Crystal record: Ag2CdSiSe2S2 (Pc)

This crystal was modelled from Ag2CdSiS4 (Pmn21) by replacing 50% of the S by Se in an ordered pattern.

Method
The geometry is from HSE06 (our DFT code, 420 eV cutoff) under symmetry constraints. Values from r2SCAN (our DFT code) and the machine-learned potential PET-OMat-S follow a separate relaxation.

Computing times, on virtual CPUs of a shared AMD EPYC server
Method | k-points | One run
HSE06 (our DFT code) | 2×3×3 | 2.6 min on 2 CPUs
r2SCAN (our DFT code) | 3×4×4 | 1.7 min on 2 CPUs
LAK (VASP) | 3×4×4 | not given
MS-PBEl (VASP) | 3×4×4 | not given
sX-LDA (VASP) | 2×2×2 | not given
PET-OMat-S | n/a | under 1 s on 1 CPU
One run is the wall time to compute the 16-atom cell from scratch, at fixed geometry with those k-points, plus any analysis of its bands, orbitals and charges, which differs between methods. Semilocal runs correct the energies, forces and stresses of HSE06 (our DFT code) for a coarse k-mesh, and a single run's time leaves them out.

The formation energy's elemental references include the S8 molecule. The HSE06 k-mesh is coarse, which can put its gap about 0.05 eV off.

Properties
Property | Method and value
Band gap (eV) | HSE06 gives 1.84, r2SCAN gives 1.22
Formation energy (eV/atom) | HSE06 gives −0.534, r2SCAN gives −0.522, PET-OMat-S gives −0.419
Volume per atom (Å³) | HSE06 gives 24.18, r2SCAN gives 23.92, PET-OMat-S gives 24.60
Bulk modulus (GPa) | PET-OMat-S gives 51
Harmonic-mean electron mass (m_e) | r2SCAN gives 0.172
Harmonic-mean hole mass (m_e) | r2SCAN gives 0.87

In HSE06 the gap is direct. Local-orbital WC in the program GPAW disagrees on the band gap, giving 0.60 eV. PBEsol in our DFT code disagrees on the band gap, giving 0.72 eV.

Stability
At 0 K, HSE06 finds no imaginary vibration at the zone centre.

Structure
{"space_group": "Pc (No. 7)", "abc_angstrom": [6.74, 7.273, 10.349], "angles": [90, 130.32, 90], "sites": [["Si", "2a", 0.0059, 0.3232, 0.4948], ["Se", "2a", 0.1285, 0.6156, 0.4985], ["S", "2a", 0.695, 0.6773, 0.0003], ["Se", "2a", 0.3499, 0.166, 0.7277], ["S", "2a", 0.89, 0.1813, 0.274], ["Ag", "2a", 0.248, 0.1817, 0.256], ["Ag", "2a", 0.7607, 0.1591, 0.746], ["Cd", "2a", 0.5281, 0.3659, 0.0027]]}